Relaxed structures: TaWO4

One point defect at a time was put into TaWO4: W-on-Ta antisite; W vacancy. The perfect cell has 36 atoms. Its lattice was held, and the atoms relaxed.

A neutral W-on-Ta antisite in TaWO4 (Cm), 36-atom cell, relaxed in r2SCAN+D3(BJ):
36
Lattice="4.2863 4.326 4.8161 -4.2863 4.326 -4.8161 -5.6987 -4.326 5.1057" pbc="T T T"
O -3.358 4.342 -2.979
W -4.648 2.89 -2.358
O -1.067 1.442 -1.001
O -1.07 4.359 -1.005
O -1.07 7.177 -1.005
O -6.061 2.881 -0.885
O -3.702 2.88 -0.549
W -0.008 5.768 0.002
Ta -5.001 1.442 0.114
Ta -5.002 4.312 0.126
O -1.426 0.017 1.5
O -1.426 2.867 1.5
O -1.428 5.768 1.468
O -6.419 1.442 1.659
O 0.929 2.868 1.837
O 0.938 5.768 1.808
O -4.069 -1.442 1.995
O -4.065 1.442 1.989
O -4.069 4.326 1.995
W -0.368 1.442 2.508
W -0.362 4.32 2.458
W -5.356 0.012 2.638
W -5.356 2.872 2.638
O -1.775 4.329 3.931
O -1.776 1.442 3.962
O 0.578 1.442 4.299
O 0.584 4.33 4.267
O -4.409 -2.884 4.441
O -4.404 0.033 4.437
O -4.404 2.851 4.437
Ta -0.716 2.898 4.942
Ta -5.705 -1.415 5.092
Ta -5.705 4.299 5.092
O -2.13 0 6.481
O -2.13 2.884 6.481
W -1.071 1.442 7.468

A neutral W-on-Ta antisite in TaWO4 (Cm), 36-atom cell, relaxed in rVV10:
36
Lattice="4.2535 4.3963 4.8798 -4.2535 4.3963 -4.8798 -5.6893 -4.3963 5.2037" pbc="T T T"
O -3.312 4.405 -3.016
W -4.62 2.935 -2.378
O -1.083 1.465 -1.024
O -1.085 4.428 -1.02
O -1.085 7.295 -1.02
O -6.052 2.927 -0.879
O -3.661 2.928 -0.539
Ta -0.011 2.95 -0.009
W -0.008 5.862 -0.001
Ta -0.011 8.773 -0.009
Ta -4.977 1.465 0.132
O -1.448 0.008 1.526
O -1.448 2.923 1.526
O -1.447 5.862 1.493
O -6.417 1.465 1.7
O 0.952 5.862 1.836
O 0.942 2.922 1.864
O -4.035 -1.462 2.04
O -4.031 1.465 2.037
O -4.035 4.393 2.04
W -0.373 1.465 2.541
W -0.366 4.393 2.502
W -5.341 0.013 2.697
W -5.341 2.918 2.697
O -1.801 1.465 4.023
O -1.798 4.4 4.001
O 0.592 4.4 4.341
O 0.586 1.465 4.364
O -4.383 -2.931 4.524
O -4.378 0.029 4.526
O -4.378 2.902 4.526
Ta -0.727 -0.009 5.026
Ta -0.727 2.94 5.026
O -2.163 -0.005 6.584
O -2.163 2.936 6.584
W -1.09 1.465 7.584

A neutral W vacancy in TaWO4 (Cm), 36-atom cell, relaxed in r2SCAN+D3(BJ):
35
Lattice="4.2863 4.326 4.8161 -4.2863 4.326 -4.8161 -5.6987 -4.326 5.1057" pbc="T T T"
O -3.332 4.326 -3.025
W -4.642 2.886 -2.356
O -1.031 1.498 -1.064
O -1.031 7.154 -1.064
O -6.06 2.907 -0.93
O -1.095 4.326 -0.673
O -3.71 2.902 -0.574
Ta 0.023 2.927 0.029
Ta 0.023 5.725 0.029
Ta -5.029 1.479 0.168
O -1.416 0 1.444
O -6.434 1.763 1.507
O -1.413 2.904 1.573
O -1.413 5.747 1.573
O -4.061 1.741 1.857
O 0.919 2.905 1.931
O -4.088 4.326 1.921
O 0.919 5.747 1.931
W -0.356 1.44 2.46
W -5.364 2.914 2.582
W -0.376 4.326 2.569
O -1.774 1.418 3.886
O -1.795 4.326 4.036
O 0.576 1.424 4.242
O -4.411 -2.837 4.353
O -4.411 2.837 4.353
O 0.546 4.326 4.387
O -4.401 0 4.796
Ta -0.716 0 4.857
Ta -0.743 2.847 4.984
Ta -5.693 4.326 5.085
O -2.148 2.563 6.323
O -2.112 0 6.42
O 0.226 2.585 6.673
W -1.078 1.412 7.398

A neutral W vacancy in TaWO4 (Cm), 36-atom cell, relaxed in rVV10:
35
Lattice="4.2535 4.3963 4.8798 -4.2535 4.3963 -4.8798 -5.6893 -4.3963 5.2037" pbc="T T T"
O -3.287 4.396 -3.063
W -4.614 2.932 -2.378
O -1.045 1.518 -1.083
O -1.045 7.275 -1.083
O -6.052 2.955 -0.926
O -1.123 4.396 -0.685
O -3.67 2.947 -0.567
Ta 0.015 2.977 0.021
Ta 0.015 5.815 0.021
Ta -5.008 1.502 0.19
O -1.432 0 1.467
O -6.433 1.774 1.552
O -1.436 2.946 1.597
O -1.436 5.846 1.597
O -4.021 1.752 1.903
O 0.929 2.949 1.955
O -4.047 4.396 1.985
O 0.929 5.843 1.955
W -0.361 1.465 2.502
W -5.341 2.947 2.631
W -0.382 4.396 2.606
O -1.798 1.441 3.954
O -1.821 4.396 4.1
O 0.584 1.449 4.313
O -4.384 -2.882 4.439
O -4.384 2.882 4.439
O 0.554 4.396 4.452
O -4.383 0 4.876
Ta -0.725 0 4.947
Ta -0.754 2.894 5.07
Ta -5.682 4.396 5.181
O -2.179 2.622 6.432
O -2.143 0 6.544
O 0.232 2.645 6.782
W -1.088 1.449 7.51
